Relaxed structures: NiCu2Al

Films of NiCu2Al with (110) faces were cut to different thicknesses. Each has the bulk's composition, and bare surfaces. The in-plane lattice was held at the bulk's, and all atoms relaxed.

The (110) surface of NiCu2Al (F-43m), 4.0 Å film, relaxed in PBEsol:
8
Lattice="5.701 0 0 0 4.0312 0 0 0 15.0157" pbc="T T F"
Al 2.958 2.016 6.352
Cu 5.61 2.016 6.362
Cu 1.432 0 6.553
Ni 4.251 0 6.797
Ni 1.401 2.016 8.219
Cu 4.283 2.016 8.463
Al 0.108 0 8.664
Cu 2.76 0 8.653

The (110) surface of NiCu2Al (F-43m), 6.0 Å film, relaxed in PBEsol:
12
Lattice="5.701 0 0 0 4.0312 0 0 0 17.0313" pbc="T T F"
Al 2.882 2.016 6.426
Cu 1.429 0 6.502
Cu 5.688 2.016 6.522
Ni 4.265 0 6.617
Al 0.027 0 8.516
Cu 2.818 0 8.516
Ni 1.446 2.016 8.516
Cu 4.238 2.016 8.516
Ni 4.265 0 10.415
Cu 1.429 0 10.53
Cu 5.688 2.016 10.51
Al 2.882 2.016 10.605

The (110) surface of NiCu2Al (F-43m), 8.1 Å film, relaxed in PBEsol:
16
Lattice="5.701 0 0 0 4.0312 0 0 0 19.047" pbc="T T F"
Al 2.887 2.016 6.376
Cu 5.685 2.016 6.505
Cu 1.459 0 6.562
Ni 4.238 0 6.637
Al 0 0 8.537
Ni 1.464 2.016 8.461
Cu 4.228 2.016 8.473
Cu 2.842 0 8.618
Cu 5.693 2.016 10.429
Al 2.85 2.016 10.51
Cu 1.378 0 10.574
Ni 4.314 0 10.586
Ni 1.387 2.016 12.41
Cu 2.835 0 12.542
Cu 4.31 2.016 12.485
Al 0.036 0 12.671

The (110) surface of NiCu2Al (F-43m), 10.1 Å film, relaxed in PBEsol:
20
Lattice="5.701 0 0 0 4.0312 0 0 0 21.0626" pbc="T T F"
Al 2.91 2.016 6.408
Cu 1.457 0 6.534
Cu 5.669 2.016 6.502
Ni 4.24 0 6.634
Al 0.011 0 8.518
Ni 1.438 2.016 8.457
Cu 4.255 2.016 8.532
Cu 2.835 0 8.579
Cu 1.393 0 10.531
Ni 4.301 0 10.531
Cu 0.022 2.016 10.531
Al 2.81 2.016 10.531
Al 0.011 0 12.545
Cu 2.835 0 12.483
Cu 4.255 2.016 12.531
Ni 1.438 2.016 12.606
Ni 4.24 0 14.428
Cu 1.457 0 14.528
Cu 5.669 2.016 14.56
Al 2.91 2.016 14.655
